Eu3In4Ge (I4/mcm)

The starting structure is that of La3In4Ge (I4/mcm), with La replaced by Eu.

VASP relaxed the atoms and the lattice in PBE+U, with PBE PAW potentials (Ge_d, In_d, Eu), a 520 eV cutoff, Gaussian smearing of 0.1 eV, U = 6 eV on Eu f and 4×4×4 k-points along the computed cell's own vectors. The spins are collinear and spin–orbit coupling is left out, so no moment has an orbital part. An atom's moment is the part within a sphere round it, so the atoms' moments needn't add up to the cell's. In a test, a search of spin orders like the one below ended with antiparallel spins for three in four known antiferromagnets, and with parallel ones for seven in eight ferromagnets.

Computing times, on virtual CPUs of a shared server
Method | k-points | Work | Runs | Total CPU time
PBE+U (VASP) | 4×4×4 | 1 cell of 16 atoms, relaxed | 7 | 67 h
A total includes any relaxation, mostly from another method's geometry, and further runs for band edges, spin states, other properties or references, whose cells and meshes can differ.

A machine-learned potential finds that the relaxed structure, once disturbed, distorts and gains about 13 meV per atom or more. The PBE+U formation energy is against the pure elements, each relaxed by the same method, and has no fitted corrections. In a test on known compounds, such values lay typically 0.05 eV per atom from measured enthalpies, and over 0.18 in one case of ten. It doesn't show whether the crystal is stable against other compounds.

Property | Method and value
Net spin moment of the 16-atom cell | PBE+U gives 0.00 μB
Formation energy | PBE+U gives −0.374 eV/atom
Volume | PBE+U gives 29.98 Å³ per atom

In PBE+U the state given has antiparallel spins that cancel, and no gap or one of under 0.1 eV. Its spins started with sizes of 7 μB on Eu. The crystal was first relaxed from a start with parallel spins, and two other patterns of signs were then tried at that geometry. The lower lay 5 meV per atom of Eu below the first state, so it was relaxed in its turn and is the one given. The first had parallel spins, with a net moment of 42.97 μB for this cell. So small a difference leaves the true order open. The relaxation kept the symmetry of the atoms and their starting spins. Any distortions of under 0.02 Å were then averaged out.

The crystal is tetragonal (I4/mcm). Its 16-atom cell in JSON:
{"lattice_angstrom": [[-4.3791, 4.3791, 6.2535], [4.3791, -4.3791, 6.2535], [4.3791, 4.3791, -6.2535]], "species": ["Ge", "Ge", "In", "In", "In", "In", "In", "In", "In", "In", "Eu", "Eu", "Eu", "Eu", "Eu", "Eu"], "fractional": [[0.5, 0.5, 0.0], [0.0, 0.0, 0.0], [0.4605, 0.9605, 0.7866], [0.1739, 0.6739, 0.2134], [0.9605, 0.1739, 0.5], [0.6739, 0.4605, 0.5], [0.5395, 0.0395, 0.2134], [0.8261, 0.3261, 0.7866], [0.0395, 0.8261, 0.5], [0.3261, 0.5395, 0.5], [0.25, 0.25, 0.0], [0.75, 0.75, 0.0], [0.837, 0.337, 0.1739], [0.163, 0.663, 0.8261], [0.337, 0.163, 0.5], [0.663, 0.837, 0.5]]}

Spin moments in μB, in the same order of atoms:
PBE+U: 0.00 0.00 0.00 0.00 0.00 0.00 0.00 0.00 0.00 0.00 6.73 −6.73 6.74 −6.74 6.74 −6.74